Relaxed structures from a DFT study of W on La's site in La2O3 (P-3m1)

They can include metastable forms and reference structures, such as a clean host or a free molecule. Learned potentials proposed many of the starting structures, and made any amorphous part.

A periodic cell (La47O72W, charge +1), relaxed in r2SCAN:
120
Lattice="-11.8058 -6.8161 0 0 -13.6322 0 -7.8705 0 12.2532" pbc="T T T"
O -5.935 -17.039 0.008
O -11.803 -13.684 0.046
O -7.893 -13.627 0.003
O -9.832 -10.184 0.013
O -3.928 -6.811 0.003
O -7.937 -6.78 0.051
O -10.152 -17.2 0.348
La -9.776 -14.654 1.493
La -5.858 -14.727 1.5
La -11.807 -11.349 1.492
La -7.84 -11.316 1.489
La -3.893 -11.309 1.502
La -9.873 -7.993 1.461
La -5.924 -7.944 1.499
La -2.035 -7.93 1.45
La -7.762 -4.528 1.494
La -3.909 -4.519 1.481
La -1.923 -1.076 1.5
W -11.124 -17.76 1.87
O -11.808 -16.023 2.083
O -7.842 -15.875 2.095
O -5.881 -12.466 2.149
O -1.968 -5.662 2.143
O -9.969 -5.594 2.083
O -3.905 -2.248 2.144
O -2.13 -12.559 2.186
O -9.816 -12.451 2.152
O -11.804 -9.103 2.195
O -7.888 -9.066 2.167
O -3.961 -9.038 2.196
O -5.879 -5.667 2.152
O -11.737 -18.11 3.659
O -13.728 -14.76 3.898
O -5.91 -14.767 3.947
O -9.849 -14.718 3.887
O -11.795 -11.355 3.948
O -7.849 -11.332 3.946
O -9.842 -7.883 3.918
O -7.859 -4.565 3.891
O -3.932 -4.53 3.932
O -3.949 -11.302 3.987
O -13.754 -7.941 3.992
O -5.919 -7.934 3.963
La -13.785 -19.281 4.523
La -7.897 -15.906 4.56
La -13.765 -12.477 4.585
La -9.814 -12.457 4.611
La -5.896 -12.484 4.596
La -11.797 -9.079 4.609
La -7.888 -9.062 4.601
La -3.92 -9.041 4.608
La -5.884 -5.669 4.612
La -3.92 -2.267 4.589
La -11.794 -15.833 4.681
La -9.808 -5.668 4.69
O -9.904 -17.051 5.994
O -13.643 -17.014 6.03
O -11.774 -6.648 6.048
O -11.795 -13.673 6.084
O -15.715 -13.636 6.093
O -7.899 -13.628 6.097
O -3.942 -13.586 6.104
O -13.783 -10.237 6.089
O -9.829 -10.194 6.087
O -7.927 -6.77 6.097
O -5.934 -3.446 6.103
O -5.912 -10.196 6.186
La -15.815 -18.189 7.64
La -13.755 -14.745 7.618
La -9.835 -14.717 7.64
La -15.734 -11.375 7.602
La -11.809 -11.322 7.617
La -7.884 -11.335 7.639
La -13.825 -7.909 7.593
La -9.849 -7.906 7.618
La -7.84 -4.56 7.639
La -11.844 -4.519 7.63
La -5.928 -1.151 7.58
La -5.912 -8.004 7.654
O -15.745 -9.1 8.221
O -11.84 -9.034 8.207
O -7.899 -2.288 8.24
O -15.71 -15.906 8.287
O -11.796 -15.877 8.28
O -13.761 -12.491 8.266
O -9.845 -12.459 8.289
O -5.939 -12.516 8.289
O -7.905 -9.061 8.3
O -5.889 -5.741 8.287
O -13.836 -5.63 8.293
O -9.851 -5.62 8.263
O -9.853 -14.722 10.049
O -11.815 -11.342 10.034
O -17.693 -7.982 9.996
O -13.847 -7.894 10.037
O -9.864 -7.883 10.012
O -13.771 -14.749 10.062
O -15.752 -11.373 10.052
O -7.887 -11.343 10.093
O -7.844 -4.603 10.068
O -11.85 -4.525 10.082
O -15.849 -18.145 10.167
O -17.72 -14.859 10.165
La -15.666 -15.864 10.708
La -11.773 -15.868 10.73
La -17.699 -12.53 10.723
La -13.746 -12.463 10.724
La -15.751 -9.107 10.692
La -11.84 -9.051 10.697
La -13.822 -5.653 10.723
La -9.867 -5.633 10.714
La -7.886 -2.279 10.711
La -17.802 -19.413 10.754
La -9.844 -12.464 10.789
La -8.009 -9.08 10.762
O -10.09 -9.982 12.084
O -7.817 -0.299 12.086
O -11.822 -13.617 12.174
O -13.823 -10.182 12.215
O -9.844 -3.432 12.19

A periodic cell (La47O72W, charge -1, atomic moments summing to 1.8 μB), relaxed in r2SCAN:
120
Lattice="-11.8058 -6.8161 0 0 -13.6322 0 -7.8705 0 12.2532" pbc="T T T"
O -9.844 -10.239 0.009
O -7.875 -6.852 0.001
O -9.921 -17.075 0.166
La -9.76 -14.732 1.539
La -5.832 -14.72 1.508
La -11.804 -11.374 1.504
La -7.855 -11.336 1.497
La -3.9 -11.297 1.498
La -9.879 -7.99 1.48
La -5.936 -7.939 1.506
La -2.026 -7.949 1.469
La -7.814 -4.488 1.541
La -3.924 -4.534 1.494
La -1.911 -1.101 1.505
W -10.93 -17.657 1.848
O -11.858 -15.916 2.038
O -9.897 -5.703 2.034
O -7.759 -15.838 2.171
O -2.187 -12.6 2.165
O -9.823 -12.464 2.176
O -5.883 -12.461 2.159
O -11.803 -9.123 2.218
O -7.892 -9.082 2.178
O -3.969 -9.038 2.214
O -5.881 -5.675 2.178
O -1.976 -5.67 2.162
O -3.898 -2.267 2.162
O -11.769 -18.136 3.66
O -13.742 -14.767 3.929
O -9.847 -7.905 3.945
O -5.88 -14.753 3.982
O -9.82 -14.697 3.965
O -11.805 -11.361 3.973
O -7.85 -11.34 3.953
O -3.942 -11.303 3.998
O -13.748 -7.948 4.013
O -5.922 -7.949 3.977
O -7.819 -4.567 3.972
O -3.927 -4.535 3.952
La -13.74 -19.263 4.484
La -11.774 -15.893 4.595
La -7.881 -15.907 4.586
La -13.766 -12.493 4.604
La -9.816 -12.453 4.626
La -5.891 -12.478 4.61
La -11.795 -9.083 4.627
La -7.89 -9.071 4.614
La -3.923 -9.051 4.624
La -5.871 -5.688 4.629
La -9.847 -5.635 4.6
La -3.917 -2.271 4.608
O -9.913 -17.068 6.034
O -13.651 -17.026 6.048
O -15.72 -13.646 6.102
O -11.806 -13.639 6.128
O -7.872 -13.602 6.132
O -13.789 -10.241 6.111
O -9.819 -10.202 6.103
O -7.891 -6.827 6.15
O -11.782 -6.661 6.061
O -5.901 -3.437 6.127
O -3.973 -13.604 6.163
O -5.929 -10.218 6.182
La -13.769 -14.769 7.617
La -9.86 -14.731 7.631
La -15.749 -11.366 7.628
La -11.82 -11.348 7.633
La -13.82 -7.912 7.596
La -9.827 -7.919 7.63
La -7.854 -4.567 7.622
La -11.836 -4.533 7.622
La -5.921 -1.133 7.617
La -15.805 -18.208 7.656
La -7.884 -11.355 7.667
La -5.934 -8.003 7.672
O -11.828 -9.047 8.205
O -7.903 -2.286 8.228
O -15.737 -15.924 8.287
O -11.812 -15.89 8.288
O -13.782 -12.505 8.275
O -9.853 -12.473 8.306
O -5.94 -12.503 8.338
O -15.744 -9.096 8.251
O -7.902 -9.093 8.34
O -5.897 -5.731 8.287
O -13.823 -5.645 8.298
O -9.847 -5.645 8.275
O -9.875 -14.741 10.039
O -11.834 -11.364 10.039
O -17.703 -7.969 10.037
O -13.831 -7.912 10.022
O -9.85 -7.908 10.037
O -7.857 -4.592 10.039
O -17.738 -14.832 10.146
O -13.8 -14.772 10.057
O -15.761 -11.37 10.063
O -7.908 -11.367 10.125
O -11.842 -4.54 10.078
O -15.826 -18.175 10.151
La -15.722 -15.899 10.739
La -11.806 -15.889 10.729
La -17.725 -12.525 10.742
La -13.774 -12.494 10.729
La -15.748 -9.087 10.716
La -11.836 -9.066 10.696
La -13.816 -5.672 10.742
La -9.854 -5.654 10.724
La -7.898 -2.281 10.704
La -17.801 -19.373 10.831
La -9.861 -12.488 10.813
La -7.975 -9.114 10.831
O -10.144 -10.019 12.094
O -7.882 -0.339 12.095
O -15.739 -13.628 12.248
O -11.848 -13.644 12.158
O -13.83 -10.181 12.227
O -11.836 -6.8 12.246
O -7.893 -6.788 12.247
O -9.845 -3.446 12.202
O -13.784 -17.028 12.251

A periodic cell (La47O72W, charge -3), relaxed in r2SCAN:
120
Lattice="-11.8058 -6.8161 0 0 -13.6322 0 -7.8705 0 12.2532" pbc="T T T"
O -5.924 -17.026 0.03
O -3.936 -6.841 0.031
O -1.942 -3.395 0.031
O -11.816 -13.698 0.073
O -3.874 -13.614 0.067
O -7.919 -6.767 0.071
La -9.824 -14.825 1.496
La -5.866 -14.75 1.51
La -11.806 -11.396 1.51
La -7.871 -11.358 1.5
La -3.89 -11.321 1.498
La -1.999 -8.017 1.494
La -9.893 -7.93 1.497
La -5.934 -7.93 1.512
La -7.907 -4.483 1.497
La -3.933 -4.544 1.495
La -1.894 -1.132 1.498
O -11.806 -16.236 1.919
O -1.679 -12.332 1.911
O -10.123 -5.508 1.918
W -11.806 -18.177 2.098
O -9.825 -12.515 2.146
O -5.894 -12.474 2.143
O -7.892 -9.089 2.146
O -5.91 -5.658 2.149
O -1.979 -5.698 2.147
O -3.91 -2.276 2.148
O -7.824 -15.864 2.179
O -11.792 -9.146 2.183
O -3.992 -9.069 2.183
O -13.73 -14.77 3.9
O -9.882 -14.768 3.898
O -5.868 -14.747 3.943
O -11.805 -11.4 3.942
O -7.871 -11.358 3.946
O -3.912 -11.398 3.9
O -13.792 -7.917 3.903
O -9.817 -7.912 3.9
O -5.935 -7.931 3.944
O -7.892 -4.578 3.903
O -3.934 -4.545 3.945
La -13.66 -19.246 4.543
La -11.803 -16.035 4.541
La -9.952 -5.614 4.544
La -7.885 -15.91 4.617
La -13.767 -12.519 4.601
La -9.843 -12.521 4.604
La -5.878 -12.487 4.601
La -11.805 -9.073 4.618
La -7.889 -9.068 4.603
La -3.92 -9.097 4.619
La -5.926 -5.672 4.605
La -3.917 -2.257 4.602
O -11.807 -18.176 5.407
O -15.715 -13.627 6.101
O -7.879 -13.629 6.113
O -13.787 -10.206 6.101
O -9.832 -10.214 6.113
O -5.9 -10.234 6.113
O -5.91 -3.43 6.1
O -14.116 -16.839 6.218
O -11.791 -13.555 6.175
O -11.806 -7.212 6.218
O -7.814 -6.866 6.176
O -9.492 -3.212 6.219
O -4.01 -0.025 6.175
La -15.751 -18.143 7.638
La -13.796 -14.786 7.625
La -9.803 -14.774 7.639
La -15.74 -11.36 7.621
La -13.744 -7.961 7.625
La -9.861 -7.976 7.64
La -7.874 -4.515 7.625
La -11.779 -11.407 7.665
La -7.871 -11.359 7.674
La -5.956 -7.946 7.663
La -11.803 -4.542 7.683
La -5.871 -1.092 7.665
O -11.799 -15.912 8.289
O -13.791 -12.482 8.299
O -9.798 -12.485 8.349
O -5.933 -12.467 8.347
O -15.74 -9.112 8.297
O -7.88 -9.127 8.347
O -13.766 -5.67 8.286
O -9.848 -5.678 8.289
O -5.881 -5.668 8.297
O -15.796 -15.86 8.36
O -11.816 -9.156 8.363
O -7.805 -2.246 8.362
O -15.737 -18.203 10.084
O -9.861 -14.756 10.088
O -17.784 -14.733 10.103
O -13.718 -14.744 10.101
O -15.738 -11.358 10.089
O -11.795 -11.44 10.108
O -17.641 -7.903 10.104
O -13.821 -7.913 10.101
O -9.816 -7.933 10.086
O -7.876 -4.603 10.102
O -7.87 -11.36 10.175
O -11.804 -4.542 10.209
La -15.749 -15.886 10.746
La -17.699 -12.496 10.74
La -13.773 -12.491 10.743
La -15.744 -9.09 10.739
La -11.816 -9.099 10.75
La -11.785 -15.89 10.757
La -13.792 -5.664 10.754
La -9.837 -5.702 10.757
La -7.848 -2.272 10.75
La -17.725 -19.278 10.861
La -9.798 -12.498 10.866
La -7.89 -9.12 10.861
O -17.4 -16.858 12.155
O -15.751 -13.625 12.247
O -17.695 -10.22 12.247
O -13.774 -10.233 12.246
O -10.15 -10.045 12.161
O -7.861 -0.362 12.165

A periodic cell (La47O72W, charge -2, atomic moments summing to 0.8 μB), relaxed in r2SCAN:
120
Lattice="-11.8058 -6.8161 0 0 -13.6322 0 -7.8705 0 12.2532" pbc="T T T"
O -5.934 -17.035 0.034
O -7.889 -13.638 0
O -9.819 -10.218 0.004
O -5.896 -10.236 0.009
O -3.926 -6.848 0.041
O -11.828 -13.739 0.096
O -3.905 -13.633 0.05
O -7.95 -6.749 0.103
O -1.937 -3.397 0.054
La -9.823 -14.828 1.486
La -5.876 -14.762 1.511
La -11.812 -11.408 1.517
La -7.881 -11.364 1.508
La -3.93 -11.309 1.485
La -2.004 -8.016 1.493
La -9.89 -7.936 1.491
La -5.938 -7.929 1.519
La -3.937 -4.551 1.499
La -7.906 -4.494 1.492
La -1.901 -1.178 1.487
O -1.718 -12.364 1.843
O -11.762 -16.286 2.026
O -10.149 -5.456 2.038
W -11.887 -18.222 2.079
O -5.9 -12.48 2.144
O -3.914 -2.283 2.149
O -7.841 -15.881 2.188
O -9.83 -12.533 2.151
O -11.786 -9.156 2.192
O -7.895 -9.093 2.152
O -3.998 -9.066 2.193
O -5.918 -5.657 2.159
O -1.984 -5.705 2.156
O -13.729 -14.784 3.899
O -9.891 -14.81 3.898
O -5.862 -14.747 3.943
O -11.804 -11.414 3.949
O -7.877 -11.371 3.948
O -3.895 -11.412 3.887
O -13.784 -7.897 3.889
O -9.823 -7.906 3.901
O -7.928 -4.574 3.909
O -3.939 -4.543 3.949
O -5.946 -7.926 3.952
La -13.645 -19.237 4.569
La -11.831 -15.977 4.609
La -7.863 -15.903 4.631
La -13.777 -12.522 4.603
La -9.843 -12.539 4.602
La -5.874 -12.487 4.6
La -11.808 -9.089 4.62
La -7.89 -9.086 4.604
La -3.934 -9.099 4.619
La -9.914 -5.667 4.61
La -5.929 -5.664 4.602
La -3.907 -2.251 4.597
O -11.769 -18.155 5.389
O -11.802 -13.632 6.132
O -7.883 -13.643 6.111
O -13.778 -10.202 6.086
O -9.838 -10.227 6.113
O -5.895 -10.237 6.091
O -7.87 -6.848 6.149
O -3.915 -6.814 6.094
O -5.914 -3.425 6.098
O -14.094 -16.843 6.199
O -11.789 -7.197 6.203
O -9.477 -3.207 6.239
O -3.977 -0.015 6.168
La -15.744 -18.153 7.635
La -13.801 -14.788 7.634
La -15.735 -11.363 7.615
La -13.742 -7.961 7.628
La -9.858 -7.98 7.65
La -7.866 -4.507 7.643
La -9.789 -14.782 7.659
La -11.779 -11.405 7.665
La -7.876 -11.37 7.665
La -5.953 -7.95 7.656
La -11.79 -4.538 7.684
La -5.86 -1.097 7.665
O -15.801 -15.868 8.347
O -11.796 -15.911 8.296
O -13.782 -12.484 8.29
O -9.81 -12.492 8.338
O -5.93 -12.47 8.332
O -15.729 -9.117 8.294
O -7.874 -9.133 8.331
O -13.75 -5.67 8.282
O -9.842 -5.676 8.294
O -5.876 -5.674 8.289
O -11.818 -9.161 8.359
O -7.792 -2.245 8.377
O -15.729 -18.208 10.073
O -13.725 -14.75 10.095
O -9.847 -14.757 10.113
O -17.782 -14.736 10.091
O -15.735 -11.366 10.09
O -11.789 -11.436 10.113
O -17.628 -7.909 10.097
O -13.82 -7.912 10.112
O -9.818 -7.938 10.081
O -7.869 -4.609 10.121
O -7.882 -11.371 10.161
O -11.798 -4.543 10.212
La -15.755 -15.892 10.742
La -17.69 -12.509 10.738
La -13.764 -12.499 10.741
La -15.741 -9.099 10.739
La -17.722 -19.279 10.836
La -11.787 -15.885 10.76
La -11.815 -9.101 10.752
La -7.885 -9.126 10.838
La -13.787 -5.66 10.752
La -9.836 -5.709 10.76
La -7.829 -2.277 10.761
La -9.808 -12.501 10.866
O -17.407 -16.877 12.138
O -10.128 -10.016 12.184
O -19.624 -7.175 12.188

A periodic cell (La47O72W, atomic moments summing to 0.9 μB), relaxed in r2SCAN:
120
Lattice="-11.8058 -6.8161 0 0 -13.6322 0 -7.8705 0 12.2532" pbc="T T T"
O -5.934 -17.037 0.002
O -11.809 -13.653 0.029
O -7.883 -13.633 -0.001
O -9.835 -10.193 0.01
O -7.911 -6.797 0.035
O -3.931 -6.813 0.006
O -9.999 -17.118 0.192
La -2.031 -7.94 1.45
La -9.739 -14.691 1.497
La -5.831 -14.716 1.503
La -11.8 -11.369 1.496
La -7.846 -11.316 1.488
La -3.901 -11.295 1.498
La -9.878 -7.991 1.46
La -5.934 -7.934 1.499
La -7.772 -4.485 1.503
La -3.908 -4.528 1.483
La -1.914 -1.098 1.501
W -11.037 -17.715 1.848
O -11.786 -16.001 2.044
O -9.936 -5.595 2.046
O -7.783 -15.845 2.14
O -3.899 -2.262 2.15
O -2.192 -12.6 2.172
O -9.811 -12.459 2.156
O -5.884 -12.458 2.15
O -11.795 -9.118 2.206
O -7.895 -9.066 2.167
O -3.967 -9.028 2.203
O -5.876 -5.664 2.158
O -1.968 -5.672 2.151
O -11.794 -18.147 3.689
O -13.719 -14.777 3.893
O -9.834 -14.715 3.91
O -7.851 -11.329 3.944
O -9.848 -7.873 3.913
O -7.847 -4.561 3.92
O -3.922 -4.536 3.939
O -5.886 -14.75 3.963
O -11.796 -11.363 3.956
O -3.95 -11.294 3.991
O -13.745 -7.956 4.001
O -5.923 -7.935 3.963
La -13.771 -19.278 4.498
La -11.778 -15.882 4.639
La -7.877 -15.899 4.577
La -13.758 -12.495 4.59
La -9.813 -12.462 4.61
La -5.894 -12.473 4.6
La -11.788 -9.084 4.618
La -7.894 -9.056 4.601
La -3.921 -9.04 4.613
La -5.881 -5.67 4.611
La -9.843 -5.637 4.649
La -3.917 -2.27 4.596
O -9.904 -17.053 6.015
O -13.66 -17.005 6.058
O -11.797 -13.667 6.099
O -15.705 -13.643 6.085
O -7.89 -13.616 6.101
O -3.96 -13.6 6.137
O -13.782 -10.244 6.099
O -9.823 -10.189 6.087
O -7.912 -6.794 6.122
O -11.777 -6.667 6.066
O -5.917 -3.44 6.1
O -5.925 -10.2 6.174
La -15.807 -18.195 7.637
La -13.765 -14.765 7.613
La -9.846 -14.726 7.634
La -15.736 -11.372 7.607
La -11.816 -11.335 7.619
La -7.889 -11.342 7.647
La -13.814 -7.911 7.588
La -9.835 -7.911 7.628
La -7.846 -4.559 7.625
La -11.843 -4.53 7.63
La -5.919 -1.131 7.598
La -5.926 -8.001 7.653
O -15.742 -9.099 8.23
O -11.831 -9.045 8.209
O -7.894 -2.282 8.229
O -15.733 -15.914 8.284
O -11.801 -15.886 8.288
O -13.769 -12.5 8.268
O -9.855 -12.469 8.292
O -5.943 -12.498 8.305
O -7.9 -9.081 8.318
O -5.89 -5.729 8.277
O -13.828 -5.641 8.291
O -9.847 -5.629 8.27
O -9.862 -14.731 10.045
O -11.823 -11.356 10.038
O -17.692 -7.962 10.014
O -13.837 -7.902 10.029
O -9.848 -7.897 10.028
O -15.827 -18.163 10.14
O -17.73 -14.832 10.139
O -13.792 -14.768 10.057
O -15.755 -11.368 10.053
O -7.911 -11.362 10.098
O -7.845 -4.597 10.052
O -11.846 -4.537 10.082
La -15.71 -15.888 10.716
La -11.792 -15.879 10.728
La -17.705 -12.528 10.724
La -13.761 -12.484 10.719
La -15.75 -9.094 10.696
La -11.835 -9.059 10.692
La -13.821 -5.662 10.726
La -9.856 -5.646 10.717
La -7.882 -2.276 10.699
La -17.803 -19.368 10.797
La -9.855 -12.48 10.801
La -7.972 -9.112 10.806
O -10.121 -9.99 12.103
O -7.842 -0.328 12.101
O -11.845 -13.638 12.151
O -13.829 -10.176 12.22
O -9.837 -3.443 12.199

A periodic cell (La47O72W, charge +2, atomic moments summing to 0.9 μB), relaxed in r2SCAN:
120
Lattice="-11.8058 -6.8161 0 0 -13.6322 0 -7.8705 0 12.2532" pbc="T T T"
O -11.8 -19.824 0.149
O -10.25 -17.321 0.14
O -3.759 -13.537 0.142
O -1.554 -10.51 0.144
O -8.042 -6.721 0.141
O -11.801 -13.853 0.16
W -11.803 -18.17 1.285
La -9.886 -14.813 1.505
La -5.885 -14.763 1.49
La -11.808 -11.38 1.492
La -7.867 -11.361 1.526
La -3.832 -11.396 1.525
La -1.92 -7.999 1.491
La -9.838 -7.853 1.534
La -5.914 -7.941 1.491
La -7.963 -4.577 1.51
La -3.935 -4.548 1.486
La -1.958 -1.045 1.521
O -7.897 -15.924 2.037
O -3.909 -9.114 2.035
O -11.797 -9.042 2.011
O -9.83 -12.545 2.146
O -5.861 -12.47 2.141
O -7.915 -9.067 2.148
O -5.945 -5.658 2.118
O -1.968 -5.734 2.117
O -3.887 -2.247 2.118
O -11.803 -16.493 2.222
O -1.518 -12.257 2.261
O -10.282 -5.44 2.261
O -13.695 -14.813 3.837
O -9.911 -14.81 3.866
O -5.899 -14.774 3.892
O -11.807 -11.363 3.889
O -3.869 -11.403 3.891
O -5.899 -7.952 3.892
O -13.777 -7.9 3.864
O -9.828 -7.894 3.892
O -7.929 -4.586 3.862
O -3.933 -4.547 3.905
O -7.869 -11.365 3.996
La -7.876 -15.921 4.59
La -13.777 -12.52 4.575
La -9.866 -12.525 4.587
La -5.864 -12.513 4.586
La -11.812 -9.083 4.591
La -7.868 -9.056 4.598
La -3.915 -9.083 4.59
La -5.913 -5.671 4.577
La -3.92 -2.274 4.587
La -13.757 -19.335 4.704
La -11.814 -15.896 4.731
La -9.835 -5.677 4.702
O -11.803 -18.172 5.025
O -11.842 -13.663 6.048
O -7.882 -13.742 6.104
O -15.685 -13.647 6.063
O -13.78 -10.202 6.079
O -9.925 -10.18 6.107
O -5.813 -10.178 6.1
O -7.859 -6.787 6.059
O -5.928 -3.439 6.071
O -3.905 -0.03 6.061
O -14.029 -16.83 6.19
O -11.844 -7.151 6.181
O -9.537 -3.27 6.193
La -7.872 -11.366 7.544
La -15.749 -18.082 7.641
La -13.759 -14.748 7.644
La -15.735 -11.364 7.615
La -11.805 -11.347 7.642
La -13.803 -7.951 7.638
La -9.913 -8.019 7.65
La -5.898 -7.972 7.643
La -7.85 -4.579 7.632
La -11.804 -4.545 7.59
La -5.914 -1.146 7.644
La -9.742 -14.811 7.656
O -9.851 -12.507 8.221
O -5.888 -12.504 8.214
O -7.873 -9.086 8.224
O -9.874 -5.716 8.249
O -11.755 -15.922 8.262
O -13.758 -12.454 8.316
O -15.789 -9.104 8.314
O -5.863 -5.723 8.304
O -13.779 -5.633 8.25
O -15.722 -15.824 8.397
O -11.888 -9.114 8.395
O -7.804 -2.344 8.399
O -7.869 -11.367 9.891
O -15.773 -18.109 10.137
O -13.677 -14.721 10.142
O -15.739 -11.368 10.074
O -13.866 -7.892 10.134
O -7.876 -4.669 10.127
O -11.802 -4.552 10.082
O -17.706 -14.841 10.166
O -9.743 -14.769 10.166
O -11.764 -11.326 10.159
O -9.874 -8.033 10.152
O -17.775 -7.926 10.175
La -17.744 -19.273 10.682
La -11.732 -15.933 10.739
La -17.653 -12.549 10.746
La -9.794 -12.467 10.685
La -7.877 -9.165 10.701
La -9.892 -5.737 10.732
La -13.789 -5.607 10.733
La -15.622 -15.824 10.756
La -13.759 -12.428 10.757
La -15.812 -9.116 10.754
La -11.943 -9.035 10.755
La -7.849 -2.442 10.757
O -13.724 -17.027 12.204
O -15.741 -13.617 12.235
O -17.697 -10.279 12.211
O -13.823 -10.209 12.207
O -11.822 -6.803 12.222
O -9.84 -3.47 12.205

A periodic cell (La23O36W, charge +3), relaxed in r2SCAN:
60
Lattice="7.8705 0 -6.1266 -3.9353 6.8161 -6.1266 3.9353 6.8161 6.1266" pbc="T T T"
O 3.936 9.117 -8.462
O 5.913 5.754 -8.416
O 1.854 5.798 -8.318
La 3.897 4.594 -7.713
La 5.878 7.909 -7.503
La 1.927 8.012 -7.519
O 5.54 3.522 -6.334
O 3.981 6.859 -6.169
O 2.03 3.462 -6.126
O 7.786 6.699 -6.093
O 2.022 10.182 -6.143
O 5.781 10.227 -6.135
O -0.055 6.973 -6.043
O 7.869 0.961 -5.812
La 3.905 2.386 -4.715
La 5.874 5.648 -4.682
La -1.913 5.664 -4.661
La 7.863 9.099 -4.652
O 7.893 3.799 -4.635
La 1.954 5.688 -4.585
La 0 9.116 -4.614
La 3.918 9.093 -4.528
La 5.768 12.538 -4.54
W 7.879 2.03 -4.277
O 7.804 11.493 -4.154
O -0.035 4.568 -4.016
O 3.931 4.614 -3.959
O 5.88 7.928 -3.996
O 6.175 1.34 -3.94
O 1.969 7.966 -3.921
O -2.235 8.138 -3.92
O 3.877 11.394 -3.888
O -0.035 2.313 -2.258
O 4.039 2.258 -2.308
O 6.109 5.639 -2.293
O 7.827 9.113 -2.298
O 1.923 5.672 -2.155
O 9.788 5.666 -2.203
O -0.055 9.031 -2.112
O 3.945 9.08 -2.077
O 1.852 12.601 -1.992
La 5.937 7.935 -1.581
La 9.797 8.061 -1.584
La 2.018 1.325 -1.523
La -0.052 4.541 -1.5
La 3.988 4.551 -1.541
La 1.957 7.912 -1.505
La -0.046 11.261 -1.51
La 3.869 11.385 -1.469
La 7.902 4.578 -1.298
O 2.42 3.429 -0.115
O 7.952 6.803 0.04
O 1.937 10.281 0.007
O 3.927 6.677 0.075
La 2.059 5.648 1.447
La 3.929 9.098 1.465
La 5.838 5.76 1.621
O 1.947 7.918 2.081
O 5.912 8.013 2.135
O 3.954 4.53 2.274

A periodic cell (La23O36W, charge +3), relaxed in r2SCAN:
60
Lattice="7.8705 0 -6.1266 -3.9353 6.8161 -6.1266 3.9353 6.8161 6.1266" pbc="T T T"
O 3.81 8.992 -8.507
O 5.896 5.662 -8.305
O 1.861 5.75 -8.304
La 3.793 4.662 -7.71
La 5.786 7.925 -7.587
La 1.892 7.998 -7.469
O 3.922 6.894 -6.219
O 5.759 10.107 -6.202
O 2.053 10.197 -6.215
O 2.033 3.463 -6.138
O 7.914 6.622 -6.039
O -0.118 6.937 -6.047
O 7.751 0.701 -5.745
O 6.484 3.023 -5.71
La 3.897 2.287 -4.642
La -1.958 5.701 -4.597
La 2.004 5.683 -4.626
La 6.072 5.658 -4.58
La -0.083 9.079 -4.603
La 7.918 9.092 -4.579
La 5.776 12.542 -4.591
La 3.94 9.086 -4.539
W 7.621 2.122 -4.399
O 4.066 4.584 -4.094
O -2.368 8.266 -4.071
O 7.793 11.445 -4.059
O 8.062 4.007 -4.046
O -0.016 4.597 -4.025
O 1.944 7.985 -3.98
O 6.057 1.243 -3.854
O 5.955 7.935 -3.94
O 3.889 11.374 -3.896
O -0.005 2.322 -2.253
O 3.966 2.269 -2.264
O 2.027 5.694 -2.26
O 6.118 5.688 -2.237
O -0.081 8.956 -2.163
O 9.883 5.669 -2.084
O 3.945 9.076 -2.081
O 7.958 9.185 -2.106
O 1.853 12.569 -2.025
La 4.021 4.561 -1.56
La 1.979 1.279 -1.487
La 7.926 4.432 -1.484
La 0.126 4.547 -1.515
La 1.971 7.906 -1.529
La 5.965 7.967 -1.51
La 9.9 7.966 -1.521
La -0.008 11.203 -1.517
La 3.85 11.376 -1.468
O 2.245 3.565 -0.208
O 3.98 6.701 0.024
O 1.895 10.255 0.025
O 7.97 6.89 0.134
La 2.045 5.615 1.493
La 3.924 9.103 1.485
La 5.865 5.727 1.574
O 1.971 7.911 2.137
O 3.979 4.476 2.24
O 5.904 7.997 2.153

A periodic cell (La23O36W, charge +3), relaxed in r2SCAN:
60
Lattice="7.8705 0 -6.1266 -3.9353 6.8161 -6.1266 3.9353 6.8161 6.1266" pbc="T T T"
O 5.297 8.209 -10.066
O 5.932 5.728 -8.405
O 1.909 5.821 -8.283
La 3.871 4.658 -7.7
La 5.849 7.889 -7.553
La 1.898 8.069 -7.519
O 3.931 9.123 -7.269
O 2.14 3.428 -6.154
O 7.841 6.509 -6.092
O -0.206 7.011 -6.128
O 6.137 10.527 -6.068
O 6.541 3.062 -6.011
O 4.153 6.553 -6.031
W 7.877 2.455 -4.752
La 3.963 2.228 -4.677
La 2.083 5.604 -4.658
La -1.99 5.731 -4.72
La 3.966 9.08 -4.656
La 5.992 5.743 -4.603
La -0.05 9.027 -4.592
La 7.932 9.238 -4.637
La 5.98 12.605 -4.629
O 0.016 4.602 -4.146
O 3.941 11.355 -4.089
O 4.101 4.485 -4.016
O 1.994 7.925 -4.031
O 5.965 8.009 -3.994
O 6.484 1.451 -3.935
O 7.88 11.465 -3.927
O 7.881 3.967 -3.787
O 0.03 2.283 -2.441
O 3.944 2.239 -2.302
O 9.743 5.665 -2.343
O 1.945 12.474 -2.297
O 2.026 5.582 -2.223
O 6.077 5.725 -2.158
O -0.051 8.931 -2.18
O 7.98 9.179 -2.168
O 3.958 9.093 -2.102
La -0.005 4.522 -1.692
La 1.913 1.099 -1.644
La 4.098 4.576 -1.619
La 1.999 7.878 -1.588
La 9.943 7.912 -1.635
La -0.036 11.333 -1.567
La 3.881 11.396 -1.608
La 6.017 8.039 -1.549
La 8.001 4.611 -1.278
O 5.514 3.41 0.046
O 3.858 6.673 -0.037
O 8.156 6.91 0.005
O 1.89 10.365 -0.024
O 1.379 3.041 0.139
La 3.956 9.11 1.347
La 1.968 5.719 1.414
La 5.793 5.617 1.453
O 1.976 7.939 1.991
O 5.944 7.926 1.966
O 3.825 4.471 2.13
O 3.92 6.839 5.954
